Relaxed structures: Li2S

Films of Li2S with (010) faces were cut to different thicknesses. Each has the bulk's composition, and bare surfaces. The in-plane lattice was held at the bulk's, and all atoms relaxed.

Li2S (Pnma), relaxed in HSE06:
{"group": "Pnma", "cell": {"a": 6.261, "b": 3.786, "c": 7.199}, "sites": [["Li", "4c", 0.0204, 0.25, 0.8356], ["Li", "4c", 0.1412, 0.25, 0.4279], ["S", "4c", 0.2452, 0.75, 0.6097]]}

The (010) surface of Li2S (Pnma), 3.8 Å film, relaxed in HSE06:
12
Lattice="7.1948 0 0 0 6.2618 0 0 0 14.8833" pbc="T T F"
Li 2.887 0.701 6.406
Li 0.71 3.832 6.406
S 0.775 1.587 6.823
S 2.822 4.717 6.823
Li 6.035 0.38 6.896
Li 4.757 3.511 6.896
Li 2.437 2.75 7.987
Li 1.16 5.881 7.987
S 4.372 1.544 8.06
S 6.42 4.675 8.06
Li 6.485 2.429 8.477
Li 4.307 5.56 8.477

The (010) surface of Li2S (Pnma), 3.8 Å film, relaxed in PBEsol:
12
Lattice="7.176 0 0 0 6.2315 0 0 0 14.8833" pbc="T T F"
Li 2.883 0.716 6.389
Li 0.705 3.832 6.389
S 0.758 1.582 6.803
S 2.83 4.697 6.803
Li 5.999 0.365 6.892
Li 4.765 3.481 6.892
Li 2.411 2.751 7.992
Li 1.177 5.866 7.992
S 4.346 1.534 8.08
S 6.418 4.65 8.08
Li 6.471 2.399 8.495
Li 4.293 5.515 8.495

The (010) surface of Li2S (Pnma), 3.8 Å film, relaxed in r2SCAN:
12
Lattice="7.2172 0 0 0 6.2961 0 0 0 14.8833" pbc="T T F"
Li 2.894 0.701 6.398
Li 0.715 3.849 6.398
S 0.78 1.595 6.831
S 2.829 4.744 6.831
Li 6.056 0.383 6.887
Li 4.769 3.531 6.887
Li 2.448 2.765 7.996
Li 1.161 5.913 7.996
S 4.388 1.553 8.052
S 6.437 4.701 8.052
Li 6.502 2.447 8.485
Li 4.323 5.595 8.485

The (010) surface of Li2S (Pnma), 5.6 Å film, relaxed in HSE06:
18
Lattice="7.1948 0 0 0 6.2618 0 0 0 16.7666" pbc="T T F"
Li 2.634 0.696 6.221
Li 0.963 3.827 6.221
S 0.502 1.556 6.419
S 3.095 4.687 6.419
Li 5.845 0.232 6.882
Li 4.947 3.363 6.882
Li 1.038 0.053 8.383
S 4.329 1.535 8.383
Li 6.823 2.34 8.383
Li 2.559 3.184 8.383
S 6.463 4.666 8.383
Li 3.969 5.471 8.383
Li 5.845 0.232 9.885
Li 4.947 3.363 9.885
S 0.502 1.556 10.348
S 3.095 4.687 10.348
Li 2.634 0.696 10.545
Li 0.963 3.827 10.545

The (010) surface of Li2S (Pnma), 5.6 Å film, relaxed in PBEsol:
18
Lattice="7.176 0 0 0 6.2315 0 0 0 16.7666" pbc="T T F"
Li 2.658 0.73 6.248
Li 0.93 3.846 6.248
S 0.5 1.553 6.423
S 3.088 4.669 6.423
Li 5.823 0.214 6.871
Li 4.941 3.33 6.871
Li 1.071 0.037 8.383
S 4.307 1.517 8.383
Li 6.794 2.307 8.383
Li 2.517 3.152 8.383
S 6.457 4.633 8.383
Li 3.97 5.423 8.383
Li 5.823 0.214 9.895
Li 4.941 3.33 9.895
S 0.5 1.553 10.344
S 3.088 4.669 10.344
Li 2.658 0.73 10.519
Li 0.93 3.846 10.519

The (010) surface of Li2S (Pnma), 5.6 Å film, relaxed in r2SCAN:
18
Lattice="7.2172 0 0 0 6.2961 0 0 0 16.7666" pbc="T T F"
Li 2.647 0.703 6.2
Li 0.961 3.852 6.2
S 0.508 1.569 6.418
S 3.1 4.717 6.418
Li 5.867 0.232 6.871
Li 4.959 3.38 6.871
Li 1.053 0.041 8.383
S 4.343 1.543 8.383
Li 6.84 2.355 8.383
Li 2.555 3.189 8.383
S 6.482 4.691 8.383
Li 3.986 5.503 8.383
Li 5.867 0.232 9.895
Li 4.959 3.38 9.895
S 0.508 1.569 10.349
S 3.1 4.717 10.349
Li 2.647 0.703 10.567
Li 0.961 3.852 10.567

The (010) surface of Li2S (Pnma), 7.5 Å film, relaxed in HSE06:
24
Lattice="7.1948 0 0 0 6.2618 0 0 0 18.6499" pbc="T T F"
Li 2.859 0.587 6.284
Li 0.738 3.718 6.284
S 0.724 1.431 6.591
S 2.873 4.561 6.591
Li 6.007 0.19 6.917
Li 4.785 3.321 6.917
Li 2.321 2.695 8.055
Li 1.277 5.826 8.055
S 4.358 1.389 8.165
S 6.434 4.52 8.165
Li 6.705 2.177 8.457
Li 4.087 5.308 8.457
Li 3.108 0.954 10.193
Li 0.49 4.085 10.193
S 0.76 1.742 10.485
S 2.837 4.872 10.485
Li 5.918 0.436 10.595
Li 4.874 3.567 10.595
Li 2.41 2.941 11.733
Li 1.188 6.071 11.733
S 4.322 1.7 12.059
S 6.471 4.831 12.059
Li 6.457 2.544 12.366
Li 4.335 5.675 12.366

The (010) surface of Li2S (Pnma), 7.5 Å film, relaxed in PBEsol:
24
Lattice="7.176 0 0 0 6.2315 0 0 0 18.6499" pbc="T T F"
Li 2.846 0.65 6.309
Li 0.742 3.766 6.309
S 0.708 1.473 6.605
S 2.88 4.589 6.605
Li 5.977 0.213 6.91
Li 4.787 3.328 6.91
Li 2.312 2.766 8.148
Li 1.276 5.882 8.148
S 4.349 1.423 8.206
S 6.415 4.539 8.206
Li 6.68 2.189 8.46
Li 4.084 5.304 8.46
Li 3.092 0.927 10.19
Li 0.496 4.043 10.19
S 0.761 1.692 10.444
S 2.827 4.808 10.444
Li 5.9 0.35 10.502
Li 4.864 3.465 10.502
Li 2.389 2.903 11.74
Li 1.199 6.019 11.74
S 4.296 1.642 12.045
S 6.468 4.758 12.045
Li 6.434 2.466 12.341
Li 4.33 5.582 12.341

The (010) surface of Li2S (Pnma), 7.5 Å film, relaxed in r2SCAN:
24
Lattice="7.2172 0 0 0 6.2961 0 0 0 18.6499" pbc="T T F"
Li 2.864 0.608 6.265
Li 0.745 3.756 6.265
S 0.724 1.459 6.587
S 2.885 4.607 6.587
Li 6.024 0.204 6.903
Li 4.802 3.352 6.903
Li 2.332 2.733 8.065
Li 1.277 5.881 8.065
S 4.37 1.411 8.168
S 6.456 4.559 8.168
Li 6.72 2.202 8.454
Li 4.106 5.35 8.454
Li 3.112 0.946 10.196
Li 0.497 4.094 10.196
S 0.762 1.737 10.482
S 2.847 4.885 10.482
Li 5.94 0.416 10.585
Li 4.886 3.564 10.585
Li 2.415 2.944 11.747
Li 1.194 6.092 11.747
S 4.332 1.689 12.063
S 6.494 4.837 12.063
Li 6.472 2.54 12.385
Li 4.354 5.689 12.385

The (010) surface of Li2S (Pnma), 9.4 Å film, relaxed in HSE06:
30
Lattice="7.1948 0 0 0 6.2618 0 0 0 20.5333" pbc="T T F"
Li 2.75 0.74 6.261
Li 0.848 3.871 6.261
S 0.618 1.581 6.497
S 2.979 4.711 6.497
Li 5.949 0.279 6.916
Li 4.843 3.41 6.916
S 4.359 1.531 8.313
Li 2.386 3.002 8.266
S 6.434 4.662 8.313
Li 1.211 6.133 8.266
Li 6.733 2.287 8.406
Li 4.059 5.418 8.406
Li 6.064 0.1 10.267
Li 3.04 0.89 10.267
S 0.779 1.591 10.267
Li 4.728 3.23 10.267
Li 0.558 4.021 10.267
S 2.818 4.722 10.267
Li 6.733 2.287 12.128
Li 4.059 5.418 12.128
S 4.359 1.531 12.22
S 6.434 4.662 12.22
Li 2.386 3.002 12.267
Li 1.211 6.133 12.267
Li 5.949 0.279 13.618
Li 4.843 3.41 13.618
S 0.618 1.581 14.036
S 2.979 4.711 14.036
Li 2.75 0.74 14.272
Li 0.848 3.871 14.272

The (010) surface of Li2S (Pnma), 9.4 Å film, relaxed in PBEsol:
30
Lattice="7.176 0 0 0 6.2315 0 0 0 20.5333" pbc="T T F"
Li 2.759 0.758 6.282
Li 0.829 3.873 6.282
S 0.613 1.573 6.511
S 2.975 4.689 6.511
Li 5.92 0.264 6.909
Li 4.843 3.38 6.909
S 4.35 1.519 8.325
Li 2.364 2.982 8.288
S 6.414 4.634 8.325
Li 1.224 6.098 8.288
Li 6.711 2.265 8.417
Li 4.053 5.381 8.417
Li 6.02 0.119 10.267
Li 3.04 0.891 10.267
S 0.787 1.584 10.267
Li 4.744 3.235 10.267
Li 0.548 4.007 10.267
S 2.801 4.699 10.267
Li 6.711 2.265 12.116
Li 4.053 5.381 12.116
S 4.35 1.519 12.208
Li 2.364 2.982 12.245
S 6.414 4.634 12.208
Li 1.224 6.098 12.245
Li 5.92 0.264 13.624
Li 4.843 3.38 13.624
S 0.613 1.573 14.022
S 2.975 4.689 14.022
Li 2.759 0.758 14.251
Li 0.829 3.873 14.251

The (010) surface of Li2S (Pnma), 9.4 Å film, relaxed in r2SCAN:
30
Lattice="7.2172 0 0 0 6.2961 0 0 0 20.5333" pbc="T T F"
Li 2.756 0.742 6.229
Li 0.852 3.89 6.229
S 0.618 1.59 6.486
S 2.991 4.739 6.486
Li 5.963 0.278 6.897
Li 4.862 3.426 6.897
S 4.372 1.539 8.308
Li 2.393 3.015 8.26
S 6.454 4.687 8.308
Li 1.216 6.163 8.26
Li 6.751 2.302 8.399
Li 4.075 5.45 8.399
Li 6.083 0.104 10.267
Li 3.048 0.896 10.267
S 0.781 1.605 10.267
Li 4.743 3.252 10.267
Li 0.56 4.044 10.267
S 2.828 4.754 10.267
Li 6.751 2.302 12.134
Li 4.075 5.45 12.134
S 4.372 1.539 12.226
S 6.454 4.687 12.226
Li 2.393 3.015 12.273
Li 1.216 6.163 12.273
Li 5.963 0.278 13.637
Li 4.862 3.426 13.637
S 0.618 1.59 14.047
S 2.991 4.739 14.047
Li 2.756 0.742 14.304
Li 0.852 3.89 14.304
